Relaxed structures: Hf2ZrTiO8

A uniaxial stress strained Hf2ZrTiO8 along [110]. Positive strain is tensile. The atoms and the rest of the lattice relaxed, so that the only stress is the imposed one.

Hf2ZrTiO8 (P-42m), -1% uniaxial strain along [110], relaxed in PBEsol (VASP):
{"group": "Cmm2", "cell": {"a": 7.034, "b": 7.161, "c": 5.043}, "sites": [["Hf", "4c", 0.25, 0.25, 0.4991], ["O", "4d", 0.2109, 0, 0.7863], ["O", "4d", 0.2131, 0.5, 0.2936], ["O", "4e", 0, 0.2167, 0.2129], ["O", "4e", 0, 0.2935, 0.7048], ["Ti", "2a", 0, 0, 0.0078], ["Zr", "2b", 0, 0.5, 0.999]]}

Hf2ZrTiO8 (P-42m), -2% uniaxial strain along [110], relaxed in PBEsol (VASP):
{"group": "Cmm2", "cell": {"a": 6.963, "b": 7.214, "c": 5.05}, "sites": [["Hf", "4c", 0.25, 0.25, 0.498], ["O", "4d", 0.2091, 0, 0.7874], ["O", "4d", 0.2167, 0.5, 0.2939], ["O", "4e", 0, 0.2199, 0.2109], ["O", "4e", 0, 0.2956, 0.7035], ["Ti", "2a", 0, 0, 0.0147], ["Zr", "2b", 0, 0.5, 0.9978]]}

Hf2ZrTiO8 (P-42m), -3% uniaxial strain along [110], relaxed in PBEsol (VASP):
{"group": "Cmm2", "cell": {"a": 6.892, "b": 7.264, "c": 5.062}, "sites": [["Hf", "4c", 0.25, 0.25, 0.4966], ["O", "4d", 0.208, 0, 0.7897], ["O", "4d", 0.2205, 0.5, 0.2949], ["O", "4e", 0, 0.2233, 0.2081], ["O", "4e", 0, 0.2973, 0.7018], ["Ti", "2a", 0, 0, 0.0213], ["Zr", "2b", 0, 0.5, 0.9964]]}

Hf2ZrTiO8 (P-42m), -3% uniaxial strain along [110], other dimensions held, relaxed in PBEsol (VASP):
{"group": "Cmm2", "cell": {"a": 6.892, "b": 7.105, "c": 5.037}, "sites": [["Hf", "4c", 0.25, 0.25, 0.4987], ["O", "4d", 0.211, 0, 0.787], ["O", "4d", 0.2189, 0.5, 0.2926], ["O", "4e", 0, 0.2217, 0.2105], ["O", "4e", 0, 0.2931, 0.705], ["Ti", "2a", 0, 0, 0.0138], ["Zr", "2b", 0, 0.5, 0.9985]]}
